Relaxed structures: ZrTiSn2S8

Biaxial strain was applied to ZrTiSn2S8 in the (001) plane. Positive strain is tensile. Indices refer to the conventional cell of the ordered crystal (C2/m). On the hexagonal axes of the simpler crystal in which Ti and Sn aren't told apart, (001) is of the type {0001}. The atoms and the rest of the lattice relaxed, so that the only stress is the imposed one.

ZrTiSn2S8 (C2/m), -1.2% biaxial strain in the (001) plane, relaxed in r2SCAN (VASP):
{"group": "C2/m", "cell": {"a": 12.348, "b": 7.248, "c": 7.182, "beta": 122.82}, "sites": [["S", "4i", 0.2394, 0, 0.7362], ["S", "4i", 0.2486, 0.5, 0.7488], ["S", "8j", 0.0008, 0.24, 0.7394], ["Sn", "4f", 0.25, 0.25, 0.5], ["Ti", "2c", 0, 0, 0.5], ["Zr", "2a", 0, 0, 0]]}

ZrTiSn2S8 (C2/m), -1.2% biaxial strain in the (001) plane, relaxed in PBEsol (GPAW):
{"group": "C2/m", "cell": {"a": 12.176, "b": 7.19, "c": 7.062, "beta": 122.71}, "sites": [["S", "4i", 0.2404, 0, 0.742], ["S", "4i", 0.2471, 0.5, 0.7529], ["S", "8j", 0.0041, 0.242, 0.7425], ["Sn", "4f", 0.25, 0.25, 0.5], ["Ti", "2c", 0, 0, 0.5], ["Zr", "2a", 0, 0, 0]]}

ZrTiSn2S8 (C2/m), -2.4% biaxial strain in the (001) plane, relaxed in r2SCAN (VASP):
{"group": "C2/m", "cell": {"a": 12.198, "b": 7.159, "c": 7.181, "beta": 122.32}, "sites": [["S", "4i", 0.2397, 0, 0.7371], ["S", "4i", 0.2475, 0.5, 0.7497], ["S", "8j", 0.0015, 0.2424, 0.7396], ["Sn", "4f", 0.25, 0.25, 0.5], ["Ti", "2c", 0, 0, 0.5], ["Zr", "2a", 0, 0, 0]]}

ZrTiSn2S8 (C2/m), -2.4% biaxial strain in the (001) plane, relaxed in PBEsol (GPAW):
{"group": "C2/m", "cell": {"a": 12.028, "b": 7.103, "c": 7.06, "beta": 122.19}, "sites": [["S", "4i", 0.2408, 0, 0.7431], ["S", "4i", 0.246, 0.5, 0.7541], ["S", "8j", 0.0049, 0.2447, 0.7427], ["Sn", "4f", 0.25, 0.25, 0.5], ["Ti", "2c", 0, 0, 0.5], ["Zr", "2a", 0, 0, 0]]}

ZrTiSn2S8 (C2/m), -3.6% biaxial strain in the (001) plane, relaxed in r2SCAN (VASP):
{"group": "C2/m", "cell": {"a": 12.048, "b": 7.071, "c": 7.179, "beta": 121.8}, "sites": [["S", "4i", 0.24, 0, 0.7381], ["S", "4i", 0.2464, 0.5, 0.7508], ["S", "8j", 0.0021, 0.2448, 0.7397], ["Sn", "4f", 0.25, 0.25, 0.5], ["Ti", "2c", 0, 0, 0.5], ["Zr", "2a", 0, 0, 0]]}

ZrTiSn2S8 (C2/m), -3.6% biaxial strain in the (001) plane, relaxed in PBEsol (GPAW):
{"group": "C2/m", "cell": {"a": 11.88, "b": 7.015, "c": 7.055, "beta": 121.6}, "sites": [["S", "4i", 0.2409, 0, 0.7443], ["S", "4i", 0.2451, 0.5, 0.7559], ["S", "8j", 0.0053, 0.2474, 0.7426], ["Sn", "4f", 0.25, 0.25, 0.5], ["Ti", "2c", 0, 0, 0.5], ["Zr", "2a", 0, 0, 0]]}

ZrTiSn2S8 (C2/m), -3.6% biaxial strain in the (001) plane, other dimensions held, relaxed in r2SCAN (VASP):
{"group": "C2/m", "cell": {"a": 12.048, "b": 7.071, "c": 7.107, "beta": 122.34}, "sites": [["S", "4i", 0.2414, 0, 0.7419], ["S", "4i", 0.2457, 0.5, 0.7513], ["S", "8j", 0.0032, 0.2459, 0.7413], ["Sn", "4f", 0.25, 0.25, 0.5], ["Ti", "2c", 0, 0, 0.5], ["Zr", "2a", 0, 0, 0]]}

ZrTiSn2S8 (C2/m), -3.6% biaxial strain in the (001) plane, other dimensions held, relaxed in PBEsol (GPAW):
{"group": "C2/m", "cell": {"a": 11.88, "b": 7.015, "c": 6.99, "beta": 122.3}, "sites": [["S", "4i", 0.2429, 0, 0.7486], ["S", "4i", 0.244, 0.5, 0.7558], ["S", "8j", 0.0069, 0.2484, 0.7447], ["Sn", "4f", 0.25, 0.25, 0.5], ["Ti", "2c", 0, 0, 0.5], ["Zr", "2a", 0, 0, 0]]}
